Crystal record: MnCrTi2 (Fm-3m)

This crystal was derived from MnCoGa2 (Fm-3m) by replacing Co by Cr, then replacing Ga by Ti.

The geometry is from LDA (VASP, 500 eV cutoff) under symmetry constraints. Values from the machine-learned potential MACE-MPA-0 follow a separate relaxation.

Computing times, on virtual CPUs of a shared server
Method | k-points | One run
LDA (VASP) | 10×10×10 | 34 s on 1 CPU
r2SCAN+rVV10 (VASP) | 10×10×10 | 99 s on 1 CPU
MACE-MPA-0 | n/a | under 1 s on 1 CPU
One run is the wall time to compute the 4-atom cell from scratch, at fixed geometry with those k-points, plus any analysis of its bands, orbitals and charges, which differs between methods.

The density of states is a broadened average over interpolated bands, and can be 20% or more from the value at the Fermi level itself. The properties listed below are for a state with no moment on Cr or Mn. The formation energy's elemental references include antiferromagnetic fcc Mn. The Fermi velocity is from interpolated bands, which at times puts it 10 to 20% too low.

The crystal is cubic (Fm-3m). Its primitive cell in POSCAR format:
MnCrTi2
1.0
2.0732 2.932 -2.0732
2.0732 2.932 2.0732
4.1464 0 0
Mn Cr Ti
1 1 2
Direct
0.5 0.5 0.5
0 0 0
0.75 0.75 0.75
0.25 0.25 0.25

At 0 K, LDA finds no imaginary vibration at the zone centre.

Property | LDA | MACE-MPA-0
Formation energy (eV/atom) | −0.098 | −0.123
Volume per atom (Å³) | 12.60 | 13.43
Bulk modulus (GPa) | 198 | 147
Density of states at E_F (states/eV per atom) | 1.59 | n/a
Shear modulus (GPa) | 37 | 60
Debye temperature from elasticity (K) | 340 | 433
Highest phonon at Γ (cm⁻¹) | 280 | 219
Mean Fermi velocity (10⁵ m/s) | 3.4 | n/a

It has no band gap in LDA, and the states at the Fermi level are mainly Cr d, Mn d and Ti d.